Relaxed structures: TiIr7

In TiIr7, one Ir atom in 28 (next to 10 Ir and 2 Ti) was replaced by Ni, Rh or Au. All runs used one cell of 32 atoms, in which the atoms and the lattice relaxed.

Ni substituting for Ir (next to 10 Ir and 2 Ti) in TiIr7 (Fm-3m), 1 in 28, relaxed in r2SCAN:
{"group": "Cmmm", "cell": {"a": 10.866, "b": 10.867, "c": 7.662}, "sites": [["Ir", "2a", 0, 0, 0], ["Ir", "2c", 0, 0.5, 0.5], ["Ir", "2d", 0, 0, 0.5], ["Ir", "4e", 0.25, 0.25, 0], ["Ir", "4f", 0.25, 0.25, 0.5], ["Ir", "4h", 0.2494, 0.5, 0.5], ["Ir", "4i", 0, 0.2499, 0], ["Ir", "16r", 0.1242, 0.3756, 0.2485], ["Ir", "16r", 0.1246, 0.1252, 0.2501], ["Ni", "2b", 0, 0.5, 0], ["Ti", "4g", 0.2483, 0.5, 0], ["Ti", "4j", 0, 0.2494, 0.5]]}

Ni substituting for Ir (next to 10 Ir and 2 Ti) in TiIr7 (Fm-3m), 1 in 28, relaxed in PBEsol:
{"group": "Cmmm", "cell": {"a": 10.82, "b": 10.821, "c": 7.635}, "sites": [["Ir", "2a", 0, 0, 0], ["Ir", "2c", 0, 0.5, 0.5], ["Ir", "2d", 0, 0, 0.5], ["Ir", "4e", 0.25, 0.25, 0], ["Ir", "4f", 0.25, 0.25, 0.5], ["Ir", "4h", 0.2495, 0.5, 0.5], ["Ir", "4i", 0, 0.2502, 0], ["Ir", "16r", 0.1242, 0.3755, 0.2486], ["Ir", "16r", 0.1247, 0.1251, 0.2501], ["Ni", "2b", 0, 0.5, 0], ["Ti", "4g", 0.2484, 0.5, 0], ["Ti", "4j", 0, 0.2495, 0.5]]}

Ni substituting for Ir (next to 10 Ir and 2 Ti) in TiIr7 (Fm-3m), 1 in 28, relaxed in HSE06:
{"group": "Cmmm", "cell": {"a": 10.815, "b": 10.82, "c": 7.622}, "sites": [["Ir", "2a", 0, 0, 0], ["Ir", "2c", 0, 0.5, 0.5], ["Ir", "2d", 0, 0, 0.5], ["Ir", "4e", 0.25, 0.25, 0], ["Ir", "4f", 0.25, 0.25, 0.5], ["Ir", "4h", 0.2493, 0.5, 0.5], ["Ir", "4i", 0, 0.249, 0], ["Ir", "16r", 0.1243, 0.3754, 0.2488], ["Ir", "16r", 0.1246, 0.1252, 0.25], ["Ni", "2b", 0, 0.5, 0], ["Ti", "4g", 0.248, 0.5, 0], ["Ti", "4j", 0, 0.2494, 0.5]]}

Rh substituting for Ir (next to 10 Ir and 2 Ti) in TiIr7 (Fm-3m), 1 in 28, relaxed in r2SCAN:
{"group": "Cmmm", "cell": {"a": 10.874, "b": 10.88, "c": 7.69}, "sites": [["Ir", "2a", 0, 0, 0], ["Ir", "2c", 0, 0.5, 0.5], ["Ir", "2d", 0, 0, 0.5], ["Ir", "4e", 0.25, 0.25, 0], ["Ir", "4f", 0.25, 0.25, 0.5], ["Ir", "4h", 0.2497, 0.5, 0.5], ["Ir", "4i", 0, 0.2495, 0], ["Ir", "16r", 0.1248, 0.3748, 0.2504], ["Ir", "16r", 0.1249, 0.1251, 0.2499], ["Rh", "2b", 0, 0.5, 0], ["Ti", "4g", 0.2492, 0.5, 0], ["Ti", "4j", 0, 0.2497, 0.5]]}

Rh substituting for Ir (next to 10 Ir and 2 Ti) in TiIr7 (Fm-3m), 1 in 28, relaxed in PBEsol:
{"group": "Cmmm", "cell": {"a": 10.829, "b": 10.834, "c": 7.659}, "sites": [["Ir", "2a", 0, 0, 0], ["Ir", "2c", 0, 0.5, 0.5], ["Ir", "2d", 0, 0, 0.5], ["Ir", "4e", 0.25, 0.25, 0], ["Ir", "4f", 0.25, 0.25, 0.5], ["Ir", "4h", 0.2498, 0.5, 0.5], ["Ir", "4i", 0, 0.2497, 0], ["Ir", "16r", 0.1248, 0.3749, 0.2503], ["Ir", "16r", 0.1249, 0.125, 0.2499], ["Rh", "2b", 0, 0.5, 0], ["Ti", "4g", 0.2493, 0.5, 0], ["Ti", "4j", 0, 0.2498, 0.5]]}

Rh substituting for Ir (next to 10 Ir and 2 Ti) in TiIr7 (Fm-3m), 1 in 28, relaxed in HSE06:
{"group": "Cmmm", "cell": {"a": 10.821, "b": 10.83, "c": 7.651}, "sites": [["Ir", "2a", 0, 0, 0], ["Ir", "2c", 0, 0.5, 0.5], ["Ir", "2d", 0, 0, 0.5], ["Ir", "4e", 0.25, 0.25, 0], ["Ir", "4f", 0.25, 0.25, 0.5], ["Ir", "4h", 0.2497, 0.5, 0.5], ["Ir", "4i", 0, 0.2486, 0], ["Ir", "16r", 0.1249, 0.375, 0.2503], ["Ir", "16r", 0.1249, 0.1252, 0.25], ["Rh", "2b", 0, 0.5, 0], ["Ti", "4g", 0.2487, 0.5, 0], ["Ti", "4j", 0, 0.2497, 0.5]]}

Au substituting for Ir (next to 10 Ir and 2 Ti) in TiIr7 (Fm-3m), 1 in 28, relaxed in r2SCAN:
{"group": "Cmmm", "cell": {"a": 10.908, "b": 10.916, "c": 7.698}, "sites": [["Au", "2b", 0, 0.5, 0], ["Ir", "2a", 0, 0, 0], ["Ir", "2c", 0, 0.5, 0.5], ["Ir", "2d", 0, 0, 0.5], ["Ir", "4e", 0.25, 0.25, 0], ["Ir", "4f", 0.25, 0.25, 0.5], ["Ir", "4h", 0.2496, 0.5, 0.5], ["Ir", "4i", 0, 0.2448, 0], ["Ir", "16r", 0.1248, 0.1249, 0.2499], ["Ir", "16r", 0.1257, 0.3732, 0.254], ["Ti", "4g", 0.2456, 0, 0], ["Ti", "4j", 0, 0.2499, 0.5]]}

Au substituting for Ir (next to 10 Ir and 2 Ti) in TiIr7 (Fm-3m), 1 in 28, relaxed in PBEsol:
{"group": "Cmmm", "cell": {"a": 10.861, "b": 10.868, "c": 7.669}, "sites": [["Au", "2b", 0, 0.5, 0], ["Ir", "2a", 0, 0, 0], ["Ir", "2c", 0, 0.5, 0.5], ["Ir", "2d", 0, 0, 0.5], ["Ir", "4e", 0.25, 0.25, 0], ["Ir", "4f", 0.25, 0.25, 0.5], ["Ir", "4h", 0.2497, 0.5, 0.5], ["Ir", "4i", 0, 0.2452, 0], ["Ir", "16r", 0.1248, 0.1249, 0.25], ["Ir", "16r", 0.1257, 0.3733, 0.2537], ["Ti", "4g", 0.2458, 0, 0], ["Ti", "4j", 0, 0.2499, 0.5]]}

Au substituting for Ir (next to 10 Ir and 2 Ti) in TiIr7 (Fm-3m), 1 in 28, relaxed in HSE06:
{"group": "Cmmm", "cell": {"a": 10.856, "b": 10.868, "c": 7.658}, "sites": [["Au", "2b", 0, 0.5, 0], ["Ir", "2a", 0, 0, 0], ["Ir", "2c", 0, 0.5, 0.5], ["Ir", "2d", 0, 0, 0.5], ["Ir", "4e", 0.25, 0.25, 0], ["Ir", "4f", 0.25, 0.25, 0.5], ["Ir", "4h", 0.2494, 0.5, 0.5], ["Ir", "4i", 0, 0.2444, 0], ["Ir", "16r", 0.1247, 0.1249, 0.2498], ["Ir", "16r", 0.1258, 0.3732, 0.2541], ["Ti", "4g", 0.2456, 0, 0], ["Ti", "4j", 0, 0.2499, 0.5]]}
